Relaxed structures: TaMn2S6

Sheets with different numbers of layers were taken from layered TaMn2S6, stacked as in the bulk. Each sheet stands free in vacuum, and its atoms and in-plane lattice relaxed.

A sheet of TaMn2S6 (C2/m), 1 layer, spin-polarized, relaxed in r2SCAN+rVV10:
9
Lattice="8.7724 0.004 0 -0.6399 3.2851 0 0 0 15.9805" pbc="T T F"
S 7.449 1.451 6.516
S 1.958 0.381 6.574
S 4.379 2.558 6.705
Ta 0 0 7.99
Mn 5.641 1.099 8.001
Mn 2.491 2.19 7.979
S 3.754 0.731 9.276
S 6.174 2.908 9.407
S 0.683 1.838 9.464

A sheet of TaMn2S6 (C2/m), 1 layer, spin-polarized, relaxed in rVV10:
9
Lattice="8.8318 -0.0007 0 -0.646 3.3164 0 0 0 15.9805" pbc="T T F"
S 7.502 1.461 6.496
S 1.972 0.384 6.556
S 4.407 2.58 6.69
Ta 0 0 7.99
Mn 5.673 1.105 8
Mn 2.513 2.211 7.981
S 3.779 0.736 9.291
S 6.214 2.932 9.424
S 0.684 1.854 9.485

A sheet of TaMn2S6 (C2/m), 2 layers, spin-polarized, relaxed in r2SCAN+rVV10:
18
Lattice="8.7753 0.0038 0 -0.6402 3.2865 0 0 0 21.7288" pbc="T T F"
S 1.953 0.381 6.541
S 7.445 1.45 6.487
S 4.376 2.558 6.679
Mn 2.485 2.19 7.949
Mn 5.639 1.098 7.976
Ta 8.131 3.29 7.962
S 3.746 0.73 9.245
S 0.677 1.838 9.432
S 6.175 2.909 9.379
S 7.475 1.456 12.35
S 4.197 2.523 12.297
S 1.769 0.345 12.484
Ta 5.519 1.075 13.767
Mn 2.39 2.171 13.78
Mn 8.011 3.266 13.752
S 0.499 1.803 15.05
S 3.562 0.694 15.188
S 6.205 2.914 15.241

A sheet of TaMn2S6 (C2/m), 2 layers, spin-polarized, relaxed in rVV10:
18
Lattice="8.8405 0.0002 0 -0.6463 3.318 0 0 0 21.7288" pbc="T T F"
S 1.97 0.384 6.541
S 7.498 1.461 6.491
S 4.399 2.579 6.688
Ta 0.008 0.002 7.977
Mn 5.668 1.104 8
Mn 2.501 2.209 7.976
S 3.767 0.734 9.283
S 6.222 2.934 9.411
S 0.674 1.853 9.476
S 7.528 1.466 12.318
S 4.235 2.547 12.252
S 1.788 0.348 12.446
Mn 8.082 3.296 13.728
Ta 5.547 1.081 13.752
Mn 2.408 2.191 13.753
S 0.51 1.821 15.041
S 3.585 0.698 15.188
S 6.252 2.94 15.237
